Relaxed structures: Ca2Mg3Zn

One point defect at a time was put into Ca2Mg3Zn: Mg vacancy; Zn-on-Mg antisite; O interstitial. The perfect cell has 24 atoms. Its lattice was held, and the atoms relaxed.

Ca2Mg3Zn (R-3m), relaxed in PBEsol:
{"group": "R-3m", "cell": {"a": 6.019, "c": 14.491}, "sites": [["Ca", "6c", 0, 0, 0.3735], ["Mg", "9d", 0, 0.5, 0.5], ["Zn", "3a", 0, 0, 0]]}

Ca2Mg3Zn (R-3m), relaxed in r2SCAN+D3(BJ):
{"group": "R-3m", "cell": {"a": 6.009, "c": 14.524}, "sites": [["Ca", "6c", 0, 0, 0.3735], ["Mg", "9d", 0, 0.5, 0.5], ["Zn", "3a", 0, 0, 0]]}

A neutral Mg vacancy in Ca2Mg3Zn (R-3m), 24-atom cell, relaxed in r2SCAN:
{"group": "C2/m", "cell": {"a": 12.011, "b": 12.121, "c": 8.532, "beta": 90.74}, "sites": [["Ca", "4i", 0.1232, 0, 0.3762], ["Ca", "4i", 0.1243, 0.5, 0.3735], ["Ca", "8j", 0.1279, 0.2506, 0.1267], ["Mg", "2b", 0, 0.5, 0], ["Mg", "4f", 0.25, 0.25, 0.5], ["Mg", "8j", 0.1247, 0.1227, 0.7578], ["Mg", "8j", 0.1254, 0.3737, 0.7513], ["Zn", "4h", 0, 0.2437, 0.5], ["Zn", "4i", 0.2423, 0.5, 0.0063]]}

A neutral Mg vacancy in Ca2Mg3Zn (R-3m), 24-atom cell, relaxed in PBEsol:
{"group": "C2/m", "cell": {"a": 11.902, "b": 12.039, "c": 8.464, "beta": 90.94}, "sites": [["Ca", "4i", 0.1233, 0, 0.3759], ["Ca", "4i", 0.1248, 0.5, 0.3729], ["Ca", "8j", 0.1282, 0.2505, 0.1267], ["Mg", "2b", 0, 0.5, 0], ["Mg", "4f", 0.25, 0.25, 0.5], ["Mg", "8j", 0.1236, 0.1226, 0.7594], ["Mg", "8j", 0.1248, 0.3737, 0.7506], ["Zn", "4h", 0, 0.2435, 0.5], ["Zn", "4i", 0.2436, 0.5, 0.0045]]}

A neutral Mg vacancy in Ca2Mg3Zn (R-3m), 24-atom cell, relaxed in r2SCAN+D3(BJ):
{"group": "C2/m", "cell": {"a": 11.913, "b": 12.019, "c": 8.461, "beta": 90.72}, "sites": [["Ca", "4i", 0.1232, 0, 0.3756], ["Ca", "4i", 0.1244, 0.5, 0.3734], ["Ca", "8j", 0.1279, 0.2502, 0.1267], ["Mg", "2b", 0, 0.5, 0], ["Mg", "4f", 0.25, 0.25, 0.5], ["Mg", "8j", 0.1244, 0.1226, 0.7583], ["Mg", "8j", 0.1252, 0.3737, 0.751], ["Zn", "4h", 0, 0.244, 0.5], ["Zn", "4i", 0.2434, 0.5, 0.0049]]}

A neutral Zn-on-Mg antisite in Ca2Mg3Zn (R-3m), 24-atom cell, relaxed in r2SCAN:
{"group": "C2/m", "cell": {"a": 12.011, "b": 12.121, "c": 8.532, "beta": 90.74}, "sites": [["Ca", "4i", 0.122, 0, 0.3694], ["Ca", "4i", 0.1251, 0.5, 0.3718], ["Ca", "8j", 0.1255, 0.2457, 0.1249], ["Mg", "2b", 0, 0.5, 0], ["Mg", "4f", 0.25, 0.25, 0.5], ["Mg", "8j", 0.1221, 0.1229, 0.7584], ["Mg", "8j", 0.1243, 0.3745, 0.7495], ["Zn", "2a", 0, 0, 0], ["Zn", "4h", 0, 0.2469, 0.5], ["Zn", "4i", 0.2447, 0, 0.0051]]}

A neutral Zn-on-Mg antisite in Ca2Mg3Zn (R-3m), 24-atom cell, relaxed in PBEsol:
{"group": "C2/m", "cell": {"a": 11.902, "b": 12.039, "c": 8.464, "beta": 90.94}, "sites": [["Ca", "4i", 0.1219, 0, 0.3692], ["Ca", "4i", 0.1252, 0.5, 0.3717], ["Ca", "8j", 0.1255, 0.2455, 0.1251], ["Mg", "2b", 0, 0.5, 0], ["Mg", "4f", 0.25, 0.25, 0.5], ["Mg", "8j", 0.122, 0.1231, 0.7585], ["Mg", "8j", 0.1242, 0.3745, 0.7494], ["Zn", "2a", 0, 0, 0], ["Zn", "4h", 0, 0.2466, 0.5], ["Zn", "4i", 0.2428, 0, 0.0075]]}

A neutral Zn-on-Mg antisite in Ca2Mg3Zn (R-3m), 24-atom cell, relaxed in r2SCAN+D3(BJ):
{"group": "C2/m", "cell": {"a": 11.913, "b": 12.019, "c": 8.461, "beta": 90.72}, "sites": [["Ca", "4i", 0.1219, 0, 0.3693], ["Ca", "4i", 0.1252, 0.5, 0.3717], ["Ca", "8j", 0.1255, 0.2457, 0.1249], ["Mg", "2b", 0, 0.5, 0], ["Mg", "4f", 0.25, 0.25, 0.5], ["Mg", "8j", 0.1221, 0.1229, 0.7582], ["Mg", "8j", 0.1243, 0.3745, 0.7494], ["Zn", "2a", 0, 0, 0], ["Zn", "4h", 0, 0.2471, 0.5], ["Zn", "4i", 0.2451, 0, 0.0047]]}

A neutral O interstitial in Ca2Mg3Zn (R-3m), 24-atom cell, relaxed in r2SCAN:
25
Lattice="-6.0607 -3.4992 4.881 6.0607 -3.4992 4.881 0 6.9983 4.881" pbc="T T T"
Mg 0 -1.737 2.477
Mg -1.522 0.887 2.462
Mg 1.522 0.887 2.462
Ca -3.092 -1.719 4.254
Ca 3.092 -1.719 4.254
Ca 0 3.501 4.329
Zn -2.992 1.723 4.901
Zn 2.992 1.723 4.901
Ca 0 -0.078 5.56
Mg 0 -5.235 7.303
Mg -1.496 -2.576 7.311
Mg 1.496 -2.576 7.311
Mg -3.144 0.042 7.328
Mg 3.144 0.042 7.328
Mg -1.541 2.649 7.299
Mg 1.541 2.649 7.299
O 0 -1.295 7.375
Ca 0 -0.027 9.127
Zn 0 3.353 9.665
Zn 0 -6.976 9.772
Ca -3.001 1.794 10.339
Ca 3.001 1.794 10.339
Ca 0 -3.524 10.377
Mg -1.502 -0.84 12.189
Mg 1.502 -0.84 12.189

A neutral O interstitial in Ca2Mg3Zn (R-3m), 24-atom cell, relaxed in PBEsol:
25
Lattice="-6.0195 -3.4753 4.8305 6.0195 -3.4753 4.8305 0 6.9507 4.8305" pbc="T T T"
Mg 0 -1.726 2.447
Mg -1.51 0.878 2.432
Mg 1.51 0.878 2.432
Ca -3.071 -1.707 4.213
Ca 3.071 -1.707 4.213
Ca 0 3.482 4.281
Zn -2.974 1.706 4.848
Zn 2.974 1.706 4.848
Ca 0 -0.063 5.487
Mg 0 -5.198 7.234
Mg -1.492 -2.569 7.231
Mg 1.492 -2.569 7.231
Mg -1.53 2.632 7.224
Mg 1.53 2.632 7.224
O 0 -1.259 7.287
Mg -3.11 0.035 7.259
Mg 3.11 0.035 7.259
Ca 0 -0.026 9.043
Zn 0 3.327 9.577
Zn 0 -6.929 9.671
Ca -2.983 1.784 10.234
Ca 2.983 1.784 10.234
Ca 0 -3.499 10.269
Mg -1.494 -0.836 12.067
Mg 1.494 -0.836 12.067

A neutral O interstitial in Ca2Mg3Zn (R-3m), 24-atom cell, relaxed in r2SCAN+D3(BJ):
25
Lattice="-6.0093 -3.4695 4.8415 6.0093 -3.4695 4.8415 0 6.939 4.8415" pbc="T T T"
Mg -1.507 0.88 2.44
Mg 1.507 0.88 2.44
Mg 0 -1.722 2.456
Ca -3.063 -1.706 4.221
Ca 3.063 -1.706 4.221
Ca 0 3.474 4.292
Zn -2.965 1.708 4.861
Zn 2.965 1.708 4.861
Ca 0 -0.069 5.505
Mg 0 -5.193 7.247
Mg -1.488 -2.562 7.25
Mg 1.488 -2.562 7.25
Mg -1.527 2.627 7.241
Mg 1.527 2.627 7.241
O 0 -1.279 7.317
Mg -3.11 0.039 7.27
Mg 3.11 0.039 7.27
Ca 0 -0.018 9.065
Zn 0 3.331 9.591
Zn 0 -6.92 9.692
Ca 0 -3.489 10.286
Ca -2.978 1.778 10.256
Ca 2.978 1.778 10.256
Mg -1.49 -0.836 12.091
Mg 1.49 -0.836 12.091
